Relaxed structures: Ca2MgSe3

In Ca2MgSe3, every Se atom was replaced by S or Te. Each began in the structure of Ca2MgSe3, and the atoms and the lattice relaxed within its symmetry.

Ca2MgSe3 (Cc), relaxed in r2SCAN-L (VASP):
{"group": "Cc", "cell": {"a": 7.701, "b": 13.557, "c": 7.62, "beta": 107.84}, "sites": [["Ca", "4a", 0.0835, 0.2421, 0.0004], ["Ca", "4a", 0.0838, 0.4169, 0.4988], ["Mg", "4a", 0.0856, 0.0795, 0.5043], ["Se", "4a", 0.4365, 0.0866, 0.6113], ["Se", "4a", 0.4653, 0.2623, 0.1127], ["Se", "4a", 0.4703, 0.4304, 0.6475]]}

Ca2MgSe3 (Cc), relaxed in vdW-DF-cx (SIESTA):
{"group": "Cc", "cell": {"a": 7.749, "b": 13.652, "c": 7.671, "beta": 107.76}, "sites": [["Ca", "4a", 0.0831, 0.4167, 0.4986], ["Ca", "4a", 0.0836, 0.2426, 0.0004], ["Mg", "4a", 0.0861, 0.0797, 0.5042], ["Se", "4a", 0.4401, 0.0864, 0.6126], ["Se", "4a", 0.4642, 0.2608, 0.1145], ["Se", "4a", 0.4678, 0.4287, 0.6447]]}

Ca2MgS3 (Cc), relaxed in PBEsol (our DFT code):
{"group": "Cc", "cell": {"a": 7.342, "b": 12.937, "c": 7.271, "beta": 107.75}, "sites": [["Ca", "4a", 0.0831, 0.2418, 0.9994], ["Ca", "4a", 0.0832, 0.4172, 0.5014], ["Mg", "4a", 0.0809, 0.08, 0.4961], ["S", "4a", 0.197, 0.0695, 0.8531], ["S", "4a", 0.2015, 0.2384, 0.3866], ["S", "4a", 0.2293, 0.4131, 0.8883]]}

Ca2MgS3 (Cc), relaxed in r2SCAN-L (VASP):
{"group": "Cc", "cell": {"a": 7.346, "b": 12.96, "c": 7.268, "beta": 107.71}, "sites": [["Ca", "4a", 0.0834, 0.2417, 0.0008], ["Ca", "4a", 0.0836, 0.4168, 0.4992], ["Mg", "4a", 0.086, 0.0793, 0.5038], ["S", "4a", 0.4354, 0.0866, 0.611], ["S", "4a", 0.4657, 0.2632, 0.1122], ["S", "4a", 0.4709, 0.4313, 0.6481]]}

Ca2MgS3 (Cc), relaxed in vdW-DF-cx (SIESTA):
{"group": "Cc", "cell": {"a": 7.385, "b": 13.079, "c": 7.316, "beta": 107.25}, "sites": [["Ca", "4a", 0.083, 0.2416, 0.9995], ["Ca", "4a", 0.0834, 0.4174, 0.5022], ["Mg", "4a", 0.0808, 0.0802, 0.4956], ["S", "4a", 0.1983, 0.07, 0.8536], ["S", "4a", 0.2019, 0.2394, 0.3858], ["S", "4a", 0.2277, 0.413, 0.8883]]}

Ca2MgTe3 (Cc), relaxed in PBEsol (our DFT code):
{"group": "Cc", "cell": {"a": 8.29, "b": 14.646, "c": 8.196, "beta": 107.62}, "sites": [["Ca", "4a", 0.083, 0.2428, 0.9987], ["Ca", "4a", 0.0832, 0.4164, 0.5012], ["Mg", "4a", 0.081, 0.0794, 0.4962], ["Te", "4a", 0.1985, 0.0712, 0.8552], ["Te", "4a", 0.2017, 0.2387, 0.3857], ["Te", "4a", 0.2276, 0.4139, 0.888]]}

Ca2MgTe3 (Cc), relaxed in r2SCAN-L (VASP):
{"group": "Cc", "cell": {"a": 8.342, "b": 14.626, "c": 8.253, "beta": 108.15}, "sites": [["Ca", "4a", 0.0828, 0.2439, 0.9984], ["Ca", "4a", 0.0831, 0.4156, 0.5006], ["Mg", "4a", 0.0811, 0.0786, 0.4976], ["Te", "4a", 0.1974, 0.0713, 0.8554], ["Te", "4a", 0.2013, 0.237, 0.3855], ["Te", "4a", 0.2293, 0.4148, 0.8875]]}

Ca2MgTe3 (Cc), relaxed in vdW-DF-cx (SIESTA):
{"group": "Cc", "cell": {"a": 8.327, "b": 14.769, "c": 8.235, "beta": 107.38}, "sites": [["Ca", "4a", 0.0834, 0.2432, 0.999], ["Ca", "4a", 0.0834, 0.416, 0.5016], ["Mg", "4a", 0.0806, 0.0793, 0.4954], ["Te", "4a", 0.1996, 0.0723, 0.856], ["Te", "4a", 0.2027, 0.2392, 0.3851], ["Te", "4a", 0.2253, 0.4143, 0.888]]}

Ca2MgS3 (Cc), held on the lattice of Ca2MgSe3, relaxed in r2SCAN (our DFT code):
{"group": "Cc", "cell": {"a": 7.736, "b": 13.612, "c": 7.66, "beta": 107.91}, "sites": [["Ca", "4a", 0.0815, 0.4165, 0.4989], ["Ca", "4a", 0.0843, 0.244, 0.9998], ["Mg", "4a", 0.086, 0.0794, 0.504], ["S", "4a", 0.4359, 0.0853, 0.6133], ["S", "4a", 0.4658, 0.2629, 0.1141], ["S", "4a", 0.4715, 0.4293, 0.6449]]}

Ca2MgS3 (Cc), held on the lattice of Ca2MgSe3, relaxed in PBEsol (our DFT code):
{"group": "Cc", "cell": {"a": 7.67, "b": 13.555, "c": 7.593, "beta": 107.51}, "sites": [["Ca", "4a", 0.0816, 0.4166, 0.4989], ["Ca", "4a", 0.0844, 0.2442, 0.9999], ["Mg", "4a", 0.0858, 0.0795, 0.5038], ["S", "4a", 0.4375, 0.0853, 0.6139], ["S", "4a", 0.4654, 0.262, 0.1148], ["S", "4a", 0.4703, 0.4286, 0.6438]]}

Ca2MgS3 (Cc), held on the lattice of Ca2MgSe3, relaxed in r2SCAN-L (VASP):
{"group": "Cc", "cell": {"a": 7.701, "b": 13.556, "c": 7.621, "beta": 107.83}, "sites": [["Ca", "4a", 0.0816, 0.4166, 0.499], ["Ca", "4a", 0.0844, 0.244, 0.9997], ["Mg", "4a", 0.0858, 0.0791, 0.5039], ["S", "4a", 0.4354, 0.0853, 0.6133], ["S", "4a", 0.466, 0.2632, 0.1139], ["S", "4a", 0.4718, 0.4295, 0.6453]]}

Ca2MgS3 (Cc), held on the lattice of Ca2MgSe3, relaxed in vdW-DF-cx (SIESTA):
{"group": "Cc", "cell": {"a": 7.75, "b": 13.652, "c": 7.671, "beta": 107.78}, "sites": [["Ca", "4a", 0.0823, 0.2444, 0.0002], ["Ca", "4a", 0.0851, 0.4165, 0.5012], ["Mg", "4a", 0.0806, 0.0795, 0.4959], ["S", "4a", 0.1974, 0.0721, 0.857], ["S", "4a", 0.202, 0.2385, 0.3847], ["S", "4a", 0.2276, 0.4148, 0.8859]]}
